Relaxed structures: K2NbSnO6

In K2NbSnO6, one Nb atom in 4 was replaced by V, Ta or Bi. All runs used one cell of 40 atoms, in which the atoms and the lattice relaxed.

V substituting for Nb in K2NbSnO6 (Fm-3m), 1 in 4, spin-polarized, relaxed in r2SCAN:
{"group": "Pm-3m", "cell": {"a": 8.039}, "sites": [["K", "8g", 0.2506, 0.2506, 0.2506], ["Nb", "3d", 0, 0, 0.5], ["O", "6e", 0, 0, 0.2552], ["O", "6f", 0.2667, 0.5, 0.5], ["O", "12h", 0, 0.2472, 0.5], ["Sn", "1a", 0, 0, 0], ["Sn", "3c", 0, 0.5, 0.5], ["V", "1b", 0.5, 0.5, 0.5]]}

V substituting for Nb in K2NbSnO6 (Fm-3m), 1 in 4, spin-polarized, relaxed in PBEsol:
{"group": "Pm-3m", "cell": {"a": 8.032}, "sites": [["K", "8g", 0.2512, 0.2512, 0.2512], ["Nb", "3d", 0, 0, 0.5], ["O", "6e", 0, 0, 0.2556], ["O", "6f", 0.2666, 0.5, 0.5], ["O", "12h", 0, 0.2464, 0.5], ["Sn", "1a", 0, 0, 0], ["Sn", "3c", 0, 0.5, 0.5], ["V", "1b", 0.5, 0.5, 0.5]]}

Ta substituting for Nb in K2NbSnO6 (Fm-3m), 1 in 4, relaxed in r2SCAN:
{"group": "Pm-3m", "cell": {"a": 8.082}, "sites": [["K", "8g", 0.2498, 0.2498, 0.2498], ["Nb", "3d", 0, 0, 0.5], ["O", "6e", 0, 0, 0.2547], ["O", "6f", 0.2548, 0.5, 0.5], ["O", "12h", 0, 0.2453, 0.5], ["Sn", "1a", 0, 0, 0], ["Sn", "3c", 0, 0.5, 0.5], ["Ta", "1b", 0.5, 0.5, 0.5]]}

Ta substituting for Nb in K2NbSnO6 (Fm-3m), 1 in 4, relaxed in PBEsol:
{"group": "Pm-3m", "cell": {"a": 8.077}, "sites": [["K", "8g", 0.2497, 0.2497, 0.2497], ["Nb", "3d", 0, 0, 0.5], ["O", "6e", 0, 0, 0.2553], ["O", "6f", 0.2552, 0.5, 0.5], ["O", "12h", 0, 0.2447, 0.5], ["Sn", "1a", 0, 0, 0], ["Sn", "3c", 0, 0.5, 0.5], ["Ta", "1b", 0.5, 0.5, 0.5]]}

Bi substituting for Nb in K2NbSnO6 (Fm-3m), 1 in 4, relaxed in r2SCAN:
{"group": "Pm-3m", "cell": {"a": 8.125}, "sites": [["Bi", "1b", 0.5, 0.5, 0.5], ["K", "8g", 0.2493, 0.2493, 0.2493], ["Nb", "3d", 0, 0, 0.5], ["O", "6e", 0, 0, 0.2547], ["O", "6f", 0.247, 0.5, 0.5], ["O", "12h", 0, 0.2445, 0.5], ["Sn", "1a", 0, 0, 0], ["Sn", "3c", 0, 0.5, 0.5]]}

Bi substituting for Nb in K2NbSnO6 (Fm-3m), 1 in 4, relaxed in PBEsol:
{"group": "Pm-3m", "cell": {"a": 8.123}, "sites": [["Bi", "1b", 0.5, 0.5, 0.5], ["K", "8g", 0.2491, 0.2491, 0.2491], ["Nb", "3d", 0, 0, 0.5], ["O", "6e", 0, 0, 0.2553], ["O", "6f", 0.2468, 0.5, 0.5], ["O", "12h", 0, 0.2439, 0.5], ["Sn", "1a", 0, 0, 0], ["Sn", "3c", 0, 0.5, 0.5]]}
